Relaxed structures: Ga2Se5

In Ga2Se5, a fraction x of the Se atoms was replaced by S. Every composition used one cell of 7 atoms with 5 of these sites, and the atoms and the lattice relaxed.

Ga2Se5 (I4/m), relaxed in HSE06 (VASP):
{"group": "I4/m", "cell": {"a": 7.438, "c": 6.46}, "sites": [["Ga", "4d", 0, 0.5, 0.25], ["Se", "2a", 0, 0, 0], ["Se", "8h", 0.1618, 0.3167, 0]]}

Ga2Se5 (I4/m), relaxed in PBEsol (GPAW):
{"group": "I4/m", "cell": {"a": 7.201, "c": 6.426}, "sites": [["Ga", "4d", 0, 0.5, 0.25], ["Se", "2a", 0, 0, 0], ["Se", "8h", 0.1807, 0.682, 0.5]]}

Ga2Se3S2 (Cm), relaxed in HSE06 (VASP):
{"group": "Cm", "cell": {"a": 10.443, "b": 6.312, "c": 7.353, "beta": 134.54}, "sites": [["Ga", "4b", 0.0024, 0.2503, 0.4944], ["S", "2a", 0.1464, 0, 0.4707], ["S", "2a", 0.3346, 0, 0.1849], ["Se", "2a", 0.1944, 0.5, 0.8543], ["Se", "2a", 0.3373, 0.5, 0.5248], ["Se", "2a", 0.4826, 0.5, 0.9766]]}

Ga2Se3S2 (Cm), relaxed in PBEsol (GPAW):
{"group": "Cm", "cell": {"a": 10.01, "b": 6.295, "c": 7.081, "beta": 134.97}, "sites": [["Ga", "4b", 0.0002, 0.25, 0.4939], ["S", "2a", 0.1692, 0, 0.49], ["S", "2a", 0.3247, 0, 0.1531], ["Se", "2a", 0.0037, 0, 0.0031], ["Se", "2a", 0.1857, 0.5, 0.8669], ["Se", "2a", 0.3164, 0.5, 0.499]]}

Ga2Se3S2 (Cm), relaxed in r2SCAN (VASP):
{"group": "Cm", "cell": {"a": 10.301, "b": 6.3, "c": 7.274, "beta": 134.9}, "sites": [["Ga", "4b", 0.0006, 0.25, 0.5078], ["S", "2a", 0.1549, 0, 0.8311], ["S", "2a", 0.3299, 0, 0.4881], ["Se", "2a", 0.1887, 0.5, 0.5215], ["Se", "2a", 0.33, 0.5, 0.1467], ["Se", "2a", 0.4952, 0.5, 0.9969]]}

Ga2Se2S3 (Cm), relaxed in PBEsol (GPAW) (doubtful: two programs disagree under PBEsol):
{"group": "Cm", "cell": {"a": 9.798, "b": 6.241, "c": 6.938, "beta": 133.91}, "sites": [["Ga", "4b", 0.0028, 0.2485, 0.5061], ["S", "2a", 0.17, 0, 0.4878], ["S", "2a", 0.1735, 0.5, 0.8479], ["S", "2a", 0.3323, 0.5, 0.5186], ["Se", "2a", 0.3199, 0, 0.133], ["Se", "2a", 0.4986, 0.5, 0.0007]]}

Ga2Se2S3 (Cm), relaxed in r2SCAN (VASP) (doubtful: two programs disagree under PBEsol):
{"group": "Cm", "cell": {"a": 10.065, "b": 6.242, "c": 7.111, "beta": 133.84}, "sites": [["Ga", "4b", 0.0034, 0.2479, 0.5071], ["S", "2a", 0.1571, 0, 0.4775], ["S", "2a", 0.1703, 0.5, 0.8307], ["S", "2a", 0.3463, 0.5, 0.5327], ["Se", "2a", 0.0019, 0, 0.9999], ["Se", "2a", 0.3177, 0, 0.1449]]}

Ga2SeS4 (I4/m), relaxed in PBEsol (GPAW) (doubtful: two programs disagree under PBEsol):
{"group": "I4/m", "cell": {"a": 6.922, "c": 6.183}, "sites": [["Ga", "4d", 0, 0.5, 0.25], ["S", "8h", 0.1725, 0.3194, 0], ["Se", "2a", 0, 0, 0]]}

Ga2SeS4 (I4/m), relaxed in r2SCAN (VASP) (doubtful: two programs disagree under PBEsol):
{"group": "I4/m", "cell": {"a": 7.089, "c": 6.179}, "sites": [["Ga", "4d", 0, 0.5, 0.25], ["S", "8h", 0.1593, 0.3201, 0], ["Se", "2a", 0, 0, 0]]}

Ga2S5 (I4/m), unstable to distortion according to a learned potential, relaxed in PBEsol (GPAW) (doubtful: two programs disagree under PBEsol):
{"group": "I4/m", "cell": {"a": 6.77, "c": 6.198}, "sites": [["Ga", "4d", 0, 0.5, 0.25], ["S", "2a", 0, 0, 0], ["S", "8h", 0.1713, 0.3109, 0]]}
